Computed properties of TaMo2S5Se (P3m1)

TaMo2S5Se was built from WMo2S5Se (P3m1; itself made from MoS2 by substitution) by replacing W by Ta.

r2SCAN+D3(BJ): meta-GGA DFT (our DFT code), gave the structure
HSE06+D3(BJ): hybrid DFT (our DFT code), relaxed for itself

Computing times, on virtual CPUs of a shared AMD EPYC server
Method | k-points | One run
r2SCAN+D3(BJ) (our DFT code) | 12×12×2 | 55 s on 1 CPU
r2SCAN (our DFT code) | 12×12×2 | 51 s on 1 CPU
HSE06+D3(BJ) (our DFT code) | 11×11×2 | 53 s on 6 CPUs
One run is the wall time to compute the 9-atom cell from scratch, at fixed geometry with those k-points, plus any analysis of its bands, orbitals and charges, which differs between methods.

The formation energy's elemental references include the S8 molecule. HSE06+D3(BJ) (our DFT code): In tests on layered crystals, this functional made a layer's own lattice about 1% too small, and put the layers about 3% too close. HSE06+D3(BJ) tends to make a metal's bands too wide and its moments too large, so a GGA is often nearer to measurement. The density of states is a broadened average over interpolated bands, and can be 20% or more from the value at the Fermi level itself.

Property | Method and value
Formation energy (eV/atom) | r2SCAN+D3(BJ) gives −1.073, HSE06+D3(BJ) gives −1.077
Volume per atom (Å³) | r2SCAN+D3(BJ) gives 18.68, HSE06+D3(BJ) gives 17.36
Density of states at E_F (states/eV per atom) | r2SCAN+D3(BJ) gives 0.27, HSE06+D3(BJ) gives 0.21

It has no band gap in r2SCAN+D3(BJ), and the states at the Fermi level are mainly Ta d and S p. It has none in HSE06+D3(BJ) either. VdW-DF2 in the program VASP disagrees on the volume per atom, giving 21.03 Å³.

At 0 K, r2SCAN+D3(BJ) finds no imaginary vibration at the zone centre.

The crystal is trigonal (P3m1). Its primitive cell in JSON:
{"lattice_angstrom": [[3.245, 0.0, 0.0], [-1.6225, 2.8102, 0.0], [0.0, 0.0, 18.4383]], "species": ["S", "S", "S", "S", "S", "Se", "Mo", "Mo", "Ta"], "fractional": [[0.0, 0.0, 0.5808], [0.0, 0.0, 0.7466], [0.6667, 0.3333, 0.0876], [0.3333, 0.6667, 0.249], [0.3333, 0.6667, 0.4199], [0.6667, 0.3333, 0.9142], [0.0, 0.0, 0.0057], [0.3333, 0.6667, 0.6638], [0.6667, 0.3333, 0.3344]]}